Relaxed structures: SrZn2

Films of SrZn2 were cut with (10-10) or (11-20) faces. Each has the bulk's composition, and bare surfaces. The in-plane lattice was held at the bulk's, and all atoms relaxed.

SrZn2 (P63/mmc), relaxed in r2SCAN:
{"group": "P6_3/mmc", "cell": {"a": 5.876, "c": 8.916}, "sites": [["Sr", "4f", "1/3", "2/3", 0.0511], ["Zn", "2a", 0, 0, 0], ["Zn", "6h", 0.1528, 0.3056, 0.75]]}

SrZn2 (P63/mmc), relaxed in r2SCAN+D3(BJ):
{"group": "P6_3/mmc", "cell": {"a": 5.806, "c": 8.866}, "sites": [["Sr", "4f", "1/3", "2/3", 0.052], ["Zn", "2a", 0, 0, 0], ["Zn", "6h", 0.1544, 0.3087, 0.75]]}

The (10-10) surface of SrZn2 (P63/mmc), 10.0 Å film, relaxed in r2SCAN:
24
Lattice="5.8762 0 0 0 8.9145 0 0 0 21.3292" pbc="T T F"
Sr 0 0.271 6.319
Sr 0 4.187 6.319
Zn 2.938 2.229 6.74
Zn 1.677 6.686 7.646
Zn 4.2 6.686 7.646
Zn 2.938 0.024 8.159
Zn 2.938 4.434 8.159
Zn 1.455 2.229 8.897
Zn 4.421 2.229 8.897
Sr 0 4.952 9.839
Sr 0 8.42 9.839
Zn 2.938 6.686 10.017
Zn 0 2.229 11.313
Sr 2.938 0.495 11.491
Sr 2.938 3.962 11.491
Zn 1.483 6.686 12.433
Zn 4.393 6.686 12.433
Zn 0 4.481 13.17
Zn 0 8.891 13.17
Zn 1.261 2.229 13.683
Zn 4.615 2.229 13.683
Zn 0 6.686 14.589
Sr 2.938 4.728 15.01
Sr 2.938 8.644 15.01

The (10-10) surface of SrZn2 (P63/mmc), 10.0 Å film, relaxed in r2SCAN+D3(BJ):
24
Lattice="5.8065 0 0 0 8.8664 0 0 0 21.3292" pbc="T T F"
Sr 0 0.275 6.314
Sr 0 4.158 6.314
Zn 2.903 2.217 6.737
Zn 1.642 6.65 7.64
Zn 4.164 6.65 7.64
Zn 2.903 0.02 8.179
Zn 2.903 4.413 8.179
Zn 1.443 2.217 8.903
Zn 4.364 2.217 8.903
Sr 0 4.923 9.836
Sr 0 8.377 9.836
Zn 2.903 6.65 10.003
Zn 0 2.217 11.326
Sr 2.903 0.49 11.494
Sr 2.903 3.944 11.494
Zn 1.46 6.65 12.426
Zn 4.346 6.65 12.426
Zn 0 4.454 13.15
Zn 0 8.846 13.15
Zn 1.261 2.217 13.689
Zn 4.545 2.217 13.689
Zn 0 6.65 14.592
Sr 2.903 4.709 15.015
Sr 2.903 8.591 15.015

The (11-20) surface of SrZn2 (P63/mmc), 8.7 Å film, relaxed in r2SCAN:
36
Lattice="8.9145 0 0 0 10.178 0 0 0 21.4751" pbc="T T F"
Zn 6.686 4.358 6.893
Zn 2.229 5.82 6.893
Sr 4.722 1.846 7.474
Sr 8.65 1.846 7.474
Sr 0.265 8.332 7.474
Sr 4.192 8.332 7.474
Zn 0 5.089 7.94
Zn 4.457 5.089 7.94
Zn 2.229 3.663 8.119
Zn 6.686 6.515 8.119
Zn 2.229 0.658 9.311
Zn 6.686 9.52 9.311
Zn 6.686 4.081 9.454
Zn 2.229 6.097 9.454
Zn 0 0 10.738
Zn 4.457 0 10.738
Zn 6.686 1.584 10.738
Sr 0.501 3.295 10.738
Sr 3.956 3.295 10.738
Sr 4.958 6.883 10.738
Sr 8.414 6.883 10.738
Zn 2.229 8.594 10.738
Zn 6.686 4.081 12.021
Zn 2.229 6.097 12.021
Zn 2.229 0.658 12.164
Zn 6.686 9.52 12.164
Zn 2.229 3.663 13.356
Zn 6.686 6.515 13.356
Zn 0 5.089 13.535
Zn 4.457 5.089 13.535
Sr 4.722 1.846 14.001
Sr 8.65 1.846 14.001
Sr 0.265 8.332 14.001
Sr 4.192 8.332 14.001
Zn 6.686 4.358 14.582
Zn 2.229 5.82 14.582

The (11-20) surface of SrZn2 (P63/mmc), 8.7 Å film, relaxed in PBEsol:
36
Lattice="8.8902 0 0 0 9.994 0 0 0 21.4751" pbc="T T F"
Zn 6.668 4.329 6.894
Zn 2.223 5.665 6.894
Sr 4.761 1.808 7.558
Sr 8.574 1.808 7.558
Sr 0.316 8.186 7.558
Sr 4.129 8.186 7.558
Zn 0 4.997 7.973
Zn 4.445 4.997 7.973
Zn 2.223 3.51 8.145
Zn 6.668 6.484 8.145
Zn 2.223 0.722 9.33
Zn 6.668 9.272 9.33
Zn 6.668 4.013 9.452
Zn 2.223 5.981 9.452
Zn 0 0 10.738
Zn 4.445 0 10.738
Zn 6.668 1.546 10.738
Sr 0.492 3.261 10.738
Sr 3.953 3.261 10.738
Sr 4.937 6.733 10.738
Sr 8.398 6.733 10.738
Zn 2.223 8.448 10.738
Zn 6.668 4.013 12.024
Zn 2.223 5.981 12.024
Zn 2.223 0.722 12.145
Zn 6.668 9.272 12.145
Zn 2.223 3.51 13.33
Zn 6.668 6.484 13.33
Zn 0 4.997 13.502
Zn 4.445 4.997 13.502
Sr 4.761 1.808 13.917
Sr 8.574 1.808 13.917
Sr 0.316 8.186 13.917
Sr 4.129 8.186 13.917
Zn 6.668 4.329 14.581
Zn 2.223 5.665 14.581

The (11-20) surface of SrZn2 (P63/mmc), 8.7 Å film, relaxed in r2SCAN+D3(BJ):
36
Lattice="8.8664 0 0 0 10.0572 0 0 0 21.4751" pbc="T T F"
Zn 6.65 4.346 6.884
Zn 2.217 5.711 6.884
Sr 4.714 1.821 7.478
Sr 8.586 1.821 7.478
Sr 0.281 8.236 7.478
Sr 4.152 8.236 7.478
Zn 0 5.029 7.963
Zn 4.433 5.029 7.963
Zn 2.217 3.578 8.143
Zn 6.65 6.479 8.143
Zn 2.217 0.679 9.31
Zn 6.65 9.378 9.31
Zn 6.65 4.04 9.448
Zn 2.217 6.017 9.448
Zn 0 0 10.738
Zn 4.433 0 10.738
Zn 6.65 1.556 10.738
Sr 0.491 3.259 10.738
Sr 3.942 3.259 10.738
Sr 4.924 6.798 10.738
Sr 8.375 6.798 10.738
Zn 2.217 8.501 10.738
Zn 6.65 4.04 12.027
Zn 2.217 6.017 12.027
Zn 2.217 0.679 12.165
Zn 6.65 9.378 12.165
Zn 2.217 3.578 13.332
Zn 6.65 6.479 13.332
Zn 0 5.029 13.512
Zn 4.433 5.029 13.512
Sr 4.714 1.821 13.997
Sr 8.586 1.821 13.997
Sr 0.281 8.236 13.997
Sr 4.152 8.236 13.997
Zn 6.65 4.346 14.591
Zn 2.217 5.711 14.591
